Trigonal Ru4MoC2N3 from first principles

Ru4MoC2N3 was modelled from W4MoC2N3 (P3m1; itself made from WN by substitution) by replacing W by Ru.

How was it computed?
PBE: plane-wave DFT (Quantum ESPRESSO), gave the structure
PET-OMat-S: machine-learned potential, relaxed for itself
r2SCAN: meta-GGA DFT (VASP), at the PBE geometry

Computing times, on virtual CPUs of a shared server
Method | k-points | One run
PBE (Quantum ESPRESSO) | 13×13×3 | 3.6 min on 8 CPUs
r2SCAN (VASP) | 13×13×3 | not given
PET-OMat-S | n/a | under 1 s on 1 CPU
One run is the wall time to compute the 10-atom cell from scratch, at fixed geometry with those k-points, plus any analysis of its bands, orbitals and charges, which differs between methods.

A machine-learned potential finds that this structure, once disturbed, distorts and gains at least 264 meV per atom. The density of states is a broadened average over interpolated bands, and can be 20% or more from the value at the Fermi level itself. The formation energy's elemental references include diamond-cubic C.

What does the calculation predict?
Method | Formation energy (eV/atom) | Volume per atom (Å³) | Density of states at E_F (states/eV per atom)
PBE | 0.493 | 10.48 | 0.63
PET-OMat-S | 0.436 | 10.51 | n/a
r2SCAN | n/a | n/a | 0.57

It has no band gap in PBE, and the states at the Fermi level are mainly Ru d. Local-orbital LDA in the program SIESTA disagrees on the formation energy, giving 0.150 eV/atom.

What is known of its stability?
At 0 K, PET-OMat-S finds it unstable, with imaginary vibration at the zone centre (down to 131i cm⁻¹). In PBE it is unstable against its elements.

Where are the atoms?
The crystal is trigonal (P3m1). Its primitive cell in POSCAR format:
Ru4MoC2N3
1.0
-1.4601 -2.529 0
2.9203 0 0
0 0 14.1924
C N Mo Ru
2 3 1 4
Direct
0.6667 0.3333 0.5971
0.6667 0.3333 0.7952
0.6667 0.3333 0.0116
0.6667 0.3333 0.2254
0.6667 0.3333 0.411
0 0 0.5016
0 0 0.0767
0 0 0.301
0 0 0.6967
0 0 0.8837